Relaxed structures: TaNbC2

Films of TaNbC2 with (11-20) faces were cut to different thicknesses. Each has the bulk's composition, and bare surfaces. Indices refer to the conventional cell of the ordered crystal (R-3m). On the cubic axes of the simpler crystal in which Nb and Ta aren't told apart, (11-20) is of the type {110}. The in-plane lattice was held at the bulk's, and all atoms relaxed.

TaNbC2 (R-3m), relaxed in LDA (GPAW):
{"group": "R-3m", "cell": {"a": 3.119, "c": 15.294}, "sites": [["C", "6c", 0, 0, 0.251], ["Nb", "3b", 0, 0, 0.5], ["Ta", "3a", 0, 0, 0]]}

The (11-20) surface of TaNbC2 (R-3m), 4.7 Å film, relaxed in LDA (GPAW):
12
Lattice="5.4066 0.0001 0 -1.7991 5.0934 0 0 0 16.1298" pbc="T T F"
C 0.884 1.278 6.504
C 2.724 3.816 6.504
Nb 2.703 0 6.666
Ta -0.9 2.547 6.673
Ta 0 0 8.065
C 3.604 1.267 8.065
Nb 1.804 2.547 8.065
C 0.004 3.826 8.065
Nb 2.703 0 9.464
Ta -0.9 2.547 9.457
C 0.884 1.278 9.625
C 2.724 3.816 9.625

The (11-20) surface of TaNbC2 (R-3m), 6.3 Å film, relaxed in LDA (GPAW):
16
Lattice="5.4066 0.0001 0 -1.7991 5.0934 0 0 0 17.6948" pbc="T T F"
C 0.886 1.284 6.518
C 2.721 3.81 6.518
Nb 2.703 0 6.68
Ta -0.9 2.547 6.688
Ta 0 0 7.99
C 3.615 1.283 8.032
Nb 1.804 2.547 8.006
C -0.007 3.81 8.032
Nb 2.703 0 9.689
C 0.892 1.264 9.662
Ta -0.9 2.547 9.705
C 2.715 3.83 9.662
Ta 0 0 11.007
Nb 1.804 2.547 11.014
C 3.621 1.263 11.176
C -0.013 3.83 11.176

The (11-20) surface of TaNbC2 (R-3m), 7.8 Å film, relaxed in LDA (GPAW):
20
Lattice="5.4066 0.0001 0 -1.7991 5.0934 0 0 0 19.2597" pbc="T T F"
C 0.881 1.28 6.511
C 2.726 3.814 6.511
Nb 2.703 0 6.7
Ta -0.9 2.547 6.7
Ta 0 0 7.988
Nb 1.804 2.547 7.978
C 3.616 1.279 8.052
C -0.008 3.814 8.052
Nb 2.703 0 9.63
C 0.893 1.265 9.63
Ta -0.9 2.547 9.63
C 2.715 3.828 9.63
C 3.616 1.279 11.208
C -0.008 3.814 11.208
Ta 0 0 11.272
Nb 1.804 2.547 11.282
Nb 2.703 0 12.56
Ta -0.9 2.547 12.56
C 0.881 1.28 12.748
C 2.726 3.814 12.748

The (11-20) surface of TaNbC2 (R-3m), 9.4 Å film, relaxed in LDA (GPAW):
24
Lattice="5.4066 0.0001 0 -1.7991 5.0934 0 0 0 20.8246" pbc="T T F"
C 0.882 1.281 6.509
C 2.726 3.812 6.509
Nb 2.703 0 6.685
Ta -0.9 2.547 6.691
Ta 0 0 7.987
C 3.617 1.281 8.049
Nb 1.804 2.547 7.988
C -0.009 3.813 8.049
Nb 2.703 0 9.598
C 0.893 1.267 9.64
Ta -0.9 2.547 9.622
C 2.715 3.827 9.64
Ta 0 0 11.203
C 3.614 1.28 11.185
Nb 1.804 2.547 11.227
C -0.007 3.813 11.185
Nb 2.703 0 12.837
C 0.89 1.266 12.776
Ta -0.9 2.547 12.837
C 2.717 3.827 12.776
Ta 0 0 14.134
Nb 1.804 2.547 14.14
C 3.625 1.266 14.316
C -0.018 3.828 14.316
